Relaxed structures: TiIrO4

A uniaxial stress strained TiIrO4 along [010]. Positive strain is tensile. Indices refer to the conventional cell of the ordered crystal (Pmmm). On the tetragonal axes of the simpler crystal in which Ti and Ir aren't told apart, [010] is of the type <110>. The atoms and the rest of the lattice relaxed, so that the only stress is the imposed one.

TiIrO4 (Pmmm), -1% uniaxial strain along [010], relaxed in PBE (VASP):
{"group": "Pmmm", "cell": {"a": 3.099, "b": 6.392, "c": 6.534}, "sites": [["Ir", "1a", 0, 0, 0], ["Ir", "1f", 0.5, 0.5, 0], ["O", "2o", 0.5, 0.1953, 0], ["O", "2p", 0.5, 0.3066, 0.5], ["O", "2q", 0, 0, 0.3085], ["O", "2r", 0, 0.5, 0.1961], ["Ti", "1d", 0.5, 0, 0.5], ["Ti", "1g", 0, 0.5, 0.5]]}

TiIrO4 (Pmmm), +1% uniaxial strain along [010], relaxed in PBE (VASP):
{"group": "Pmmm", "cell": {"a": 3.076, "b": 6.521, "c": 6.542}, "sites": [["Ir", "1a", 0, 0, 0], ["Ir", "1f", 0.5, 0.5, 0], ["O", "2o", 0.5, 0.1971, 0], ["O", "2p", 0.5, 0.3063, 0.5], ["O", "2q", 0, 0, 0.3082], ["O", "2r", 0, 0.5, 0.1965], ["Ti", "1d", 0.5, 0, 0.5], ["Ti", "1g", 0, 0.5, 0.5]]}

TiIrO4 (Pmmm), +2% uniaxial strain along [010], relaxed in PBE (VASP):
{"group": "Pmmm", "cell": {"a": 3.066, "b": 6.546, "c": 6.585}, "sites": [["Ir", "1a", 0, 0, 0], ["Ir", "1d", 0.5, 0, 0.5], ["O", "2m", 0, 0.3081, 0], ["O", "2n", 0, 0.1966, 0.5], ["O", "2s", 0.5, 0, 0.1978], ["O", "2t", 0.5, 0.5, 0.3062], ["Ti", "1f", 0.5, 0.5, 0], ["Ti", "1g", 0, 0.5, 0.5]]}

TiIrO4 (Pmmm), +2% uniaxial strain along [010], other dimensions held, relaxed in PBE (VASP):
{"group": "Pmmm", "cell": {"a": 3.088, "b": 6.538, "c": 6.585}, "sites": [["Ir", "1a", 0, 0, 0], ["Ir", "1d", 0.5, 0, 0.5], ["O", "2m", 0, 0.3085, 0], ["O", "2n", 0, 0.1958, 0.5], ["O", "2s", 0.5, 0, 0.197], ["O", "2t", 0.5, 0.5, 0.3066], ["Ti", "1f", 0.5, 0.5, 0], ["Ti", "1g", 0, 0.5, 0.5]]}
